Relaxed structures: WMoSe4

The amount of Bi in WMoSe4 was varied, by putting it in place of one W atom in cells of 36 and 24 atoms. In each cell the atoms and the lattice relaxed.

Bi substituting for W in WMoSe4 (P-3m1), 16.7% Bi, relaxed in PBE+D3(BJ) (GPAW):
{"group": "P31m", "cell": {"a": 5.788, "c": 25.343}, "sites": [["Bi", "1a", 0, 0, 0.6254], ["Mo", "1a", 0, 0, 0.1246], ["Mo", "2b", "1/3", "2/3", 0.1246], ["Mo", "3c", 0, 0.6671, 0.8759], ["Se", "1a", 0, 0, 0.3084], ["Se", "1a", 0, 0, 0.4401], ["Se", "1a", 0, 0, 0.8102], ["Se", "1a", 0, 0, 0.941], ["Se", "2b", "1/3", "2/3", 0.3084], ["Se", "2b", "1/3", "2/3", 0.4393], ["Se", "2b", "1/3", "2/3", 0.811], ["Se", "2b", "1/3", "2/3", 0.941], ["Se", "3c", 0, 0.6228, 0.5561], ["Se", "3c", 0, 0.6234, 0.695], ["Se", "3c", 0, 0.6667, 0.0594], ["Se", "3c", 0, 0.6667, 0.1897], ["W", "2b", "1/3", "2/3", 0.6256], ["W", "3c", 0, 0.6671, 0.374]]}

Bi substituting for W in WMoSe4 (P-3m1), 25% Bi, relaxed in PBE+D3(BJ) (GPAW):
24
Lattice="3.305 0 0 -1.6525 2.8622 0 0 0 51.7277" pbc="T T T"
Se 0 1.908 1.302
Mo 1.652 0.954 2.965
Se 0 1.908 4.629
Se 1.652 0.954 7.637
W 0 1.908 9.313
Se 1.652 0.954 10.987
Se 0 1.908 13.985
Bi 1.652 0.954 16.2
Se 0 1.908 18.4
Se 1.652 0.954 21.347
Mo 0 1.908 23.01
Se 1.652 0.954 24.675
Se 0 1.908 27.679
Mo 1.652 0.954 29.343
Se 0 1.908 31.007
Se 1.652 0.954 34.009
W 0 1.908 35.684
Se 1.652 0.954 37.358
Se 0 1.908 40.359
W 1.652 0.954 42.033
Se 0 1.908 43.708
Se 1.652 0.954 46.704
Mo 0 1.908 48.367
Se 1.652 0.954 50.031
